Crystal record: HgCo5F12 (Cmmm)

The starting structure is that of LiCu5F12 (Cmmm), with Cu replaced by Co, and Li replaced by Hg.

Method
VASP relaxed the atoms and the lattice in PBE+U, with PBE PAW potentials (F, Co, Hg), a 520 eV cutoff, Gaussian smearing of 0.05 eV, U = 3.32 eV on Co d and 5×5×2 k-points along the computed cell's own vectors. r2SCAN was run once at that geometry, with no U, from the same starting spins. The spins are collinear and spin–orbit coupling is left out, so no moment has an orbital part. An atom's moment is the part within a sphere round it, so the atoms' moments needn't add up to the cell's. In a test, such moments on V to Ni lay typically 0.2 to 0.4 μB from measured ordered moments. In a test, a search of spin orders like the one below ended with antiparallel spins for three in four known antiferromagnets, and with parallel ones for seven in eight ferromagnets.

Computing times, on virtual CPUs of a shared Intel Xeon server
Method | k-points | Work | Runs | Total CPU time
PBE+U (VASP) | 5×5×2 | 1 cell of 18 atoms, relaxed | 4 | 2.5 h
r2SCAN (VASP) | 5×5×2 | 1 cell of 18 atoms, fixed geometry | 1 | 2 h
A total includes any relaxation, mostly from another method's geometry, and further runs for band edges, spin states, other properties or references, whose cells and meshes can differ.

The PBE+U formation energy is against the pure elements, each relaxed by the same method but with no U on Co. It includes the fitted corrections of Wang et al. (2021) that the Materials Project uses: −0.462 eV for each F and −1.638 eV for each Co. In a test on known compounds, such values lay typically 0.05 eV per atom from measured enthalpies, and over 0.18 in one case of ten. It doesn't show whether the crystal is stable against other compounds.

Structure
The crystal is orthorhombic (Cmmm). Its 18-atom cell in extended XYZ format, in Å:
18
Lattice="3.4195 -3.4482 0 3.4195 3.4482 0 0 0 9.8795" pbc="T T T"
F 1.341 0 4.94
F 1.407 0 1.87
F 1.407 0 8.009
F 3.419 -1.357 3.361
F 3.419 -1.357 6.518
F 3.419 -1.197 0
F 3.419 1.197 0
F 3.419 1.357 3.361
F 3.419 1.357 6.518
F 5.432 0 1.87
F 5.432 0 8.009
F 5.498 0 4.94
Co 0 0 3.382
Co 0 0 6.498
Co 3.419 0 1.752
Co 3.419 0 4.94
Co 3.419 0 8.127
Hg 0 0 0

Spin moments in μB, in the same order of atoms:
PBE+U: 0.07 0.05 0.05 0.08 0.08 0.04 0.04 0.08 0.08 0.05 0.05 0.07 2.81 2.81 2.81 2.82 2.81 0.00
r2SCAN: 0.10 0.07 0.07 0.09 0.09 0.05 0.05 0.09 0.09 0.07 0.07 0.10 2.79 2.79 2.78 2.76 2.78 0.00

Results
Property | Method and value
Net spin moment of the 18-atom cell | PBE+U gives 15.00 μB, r2SCAN gives 14.99 μB
Formation energy | PBE+U gives −2.232 eV/atom
Volume | PBE+U gives 12.94 Å³ per atom

In PBE+U the state given has parallel spins, and a gap at the computed k-points. Its spins started with sizes of 4 μB on Co. The crystal was first relaxed from a start with parallel spins, and two other patterns of signs were then tried at that geometry. The first state is the one given. The nearest other had antiparallel spins that don't cancel, with a net moment of 3.00 μB for this cell, and lay 211 meV per atom of Co above it. An order that wasn't tried may lie lower. The relaxation kept the symmetry of the atoms and their starting spins. Any distortions of under 0.02 Å were then averaged out.